Relaxed structures: HfTiSiGe

The amount of As in HfTiSiGe was varied, by putting it in place of one Ge atom (9-fold site) in cells of 32 and 16 atoms. In each cell the atoms and the lattice relaxed.

HfTiSiGe (Pm), relaxed in PBEsol (GPAW):
{"group": "Pm", "cell": {"a": 5.152, "b": 3.741, "c": 6.735, "beta": 90.24}, "sites": [["Ge", "1a", 0.541, 0, 0.2858], ["Ge", "1b", 0.8605, 0.5, 0.186], ["Hf", "1a", 0.0647, 0, 0.4355], ["Hf", "1b", 0.5722, 0.5, 0.5824], ["Si", "1a", 0.3395, 0, 0.8061], ["Si", "1b", 0.0578, 0.5, 0.7209], ["Ti", "1a", 0.8239, 0, 0.9177], ["Ti", "1b", 0.3344, 0.5, 0.0656]]}

As substituting for Ge (9-fold site) in HfTiSiGe (Pm), 12.5% As, relaxed in PBEsol (GPAW):
32
Lattice="-5.1307 0 6.7067 5.1676 0 6.7347 -5.1491 7.5042 -0.014" pbc="T T T"
Si -3.402 3.744 1.292
Si -4.849 5.628 1.849
Hf -2.196 1.88 2.801
Hf -2.204 5.627 2.796
Hf 0.331 0 3.779
Hf 0.342 3.746 3.789
Hf -4.807 3.758 3.775
Ge -2.359 0 4.788
As 2.776 0 4.771
Ge -2.349 3.758 4.791
Ge -0.694 1.869 5.47
Ge -5.843 5.635 5.456
Ge -0.667 5.587 5.498
Ti -3.389 1.881 6.274
Ti 1.753 1.853 6.282
Ti -8.538 5.623 6.26
Ti -3.397 5.651 6.268
Ti -0.888 0 7.277
Ti 4.24 0 7.263
Ti -0.889 3.734 7.28
Ti -6.038 3.77 7.266
Si -3.388 0 8.005
Si -3.384 3.76 8.013
Si 1.757 0 8.052
Si -4.831 1.876 8.57
Si 0.319 1.872 8.605
Si -4.83 5.632 8.591
Hf -2.186 1.877 9.517
Hf -2.178 5.624 9.522
Hf 0.332 0 10.534
Ge -2.331 3.746 11.512
Ge -0.648 1.917 12.218

As substituting for Ge (9-fold site) in HfTiSiGe (Pm), 25% As, relaxed in PBEsol (GPAW):
16
Lattice="-5.1462 3.7668 -0.0197 5.1462 3.7668 0.0197 -0.0259 -3.7668 -6.701" pbc="T T T"
Ti 4.199 0 -6.151
Ti -0.932 0 -6.133
Si -3.432 0 -5.43
Si 1.709 0 -5.369
Si 0.275 -1.886 -4.835
Si 0.275 1.886 -4.835
Hf -2.228 1.879 -3.914
Hf 2.918 1.887 -3.895
Hf 0.287 0 -2.908
Hf 0.308 3.767 -2.935
Ge -2.377 3.767 -1.931
As 2.755 3.767 -1.944
Ge -0.68 1.92 -1.22
Ge -0.68 5.614 -1.22
Ti 1.754 1.906 -0.433
Ti 1.754 5.627 -0.433
